C7H6N2S8 (C2)

This crystal was built from C7H6N2O8 (C2) by replacing O by S.

Structure relaxed by r2SCAN+D3(BJ) in our DFT code. Relaxed separately: rVV10 (our DFT code).

Computing times, on virtual CPUs of a shared Intel Xeon server
Method | k-points | One run
r2SCAN+D3(BJ) (our DFT code) | 5×5×3 | 3.4 min on 4 CPUs
r2SCAN+D3(BJ) (VASP) | 5×5×3 | not given
rVV10 (our DFT code) | 5×5×3 | 2.5 min on 2 CPUs
r2SCAN (our DFT code) | 5×5×3 | 3.3 min on 2 CPUs
MS-B86bl (VASP) | 5×5×3 | not given
HSE06+D3(BJ) (our DFT code) | 5×5×3 | 3.6 min on 12 CPUs
HISS (our DFT code) | 3×3×2 | 2.4 min on 4 CPUs
One run is the wall time to compute the 46-atom cell from scratch, at fixed geometry with those k-points, plus any analysis of its bands, orbitals and charges, which differs between methods.

An atom moved by 1.5 Å as the cell relaxed, so its bonds may not be those that it was built with. The formation energy's elemental references include diamond-cubic C and the S8 molecule. The density of states is a broadened average over interpolated bands, and can be 20% or more from the value at the Fermi level itself. A review of the runs doubts the band gap and density of states, as a missing or small moment may come from starting with too little spin, or none.

data_C7H6N2S8
_symmetry_space_group_name_H-M 'C2'
_symmetry_Int_Tables_number 5
_cell_length_a 19.69
_cell_length_b 6.528
_cell_length_c 13.958
_cell_angle_alpha 90
_cell_angle_beta 133.61
_cell_angle_gamma 90
loop_
_atom_site_label
_atom_site_fract_x
_atom_site_fract_y
_atom_site_fract_z
H1 0.0128 0.7412 0.1556
H2 0.4394 0.3622 0.3739
H3 0.2816 0.7367 0.162
H4 0.2606 0.1922 0.3662
H5 0.3288 0.2286 0.6285
H6 0.1428 0.4741 0.4144
C1 0.379 0.0873 0.2554
C2 0.1283 0.4604 0.8356
C3 0.4214 0.0241 0.1296
C4 0.4757 0.1985 0.1836
C5 0.4806 0.3259 0.2685
C6 0.4338 0.2653 0.3058
C7 0.3242 0.0562 0.2902
N1 0.411 0.9177 0.0303
N2 0.0284 0.0136 0.3101
S1 0.299 0.7501 0.0808
S2 0.2964 0.2834 0.3223
S3 0.2125 0.3344 0.7007
S4 0.0495 0.1642 0.4241
S5 0.4328 0.6572 0.0414
S6 0.0578 0.1051 0.2235
S7 0.0721 0.5523 0.0567
S8 0.283 0.0567 0.5596

At 0 K, rVV10 finds no imaginary vibration at the zone centre. In r2SCAN+D3(BJ) it is unstable against its elements.

Property | r2SCAN+D3(BJ) | rVV10
Formation energy (eV/atom) | 0.135 | 0.102
Volume per atom (Å³) | 14.12 | 14.21
Bulk modulus (GPa) | n/a | 16
Density of states within 0.4 eV of E_F (states/eV per atom) | 0.12 | 0.12

It has no band gap in r2SCAN+D3(BJ), and the states at the Fermi level are mainly S p and C p. It has none in HSE06+D3(BJ) either.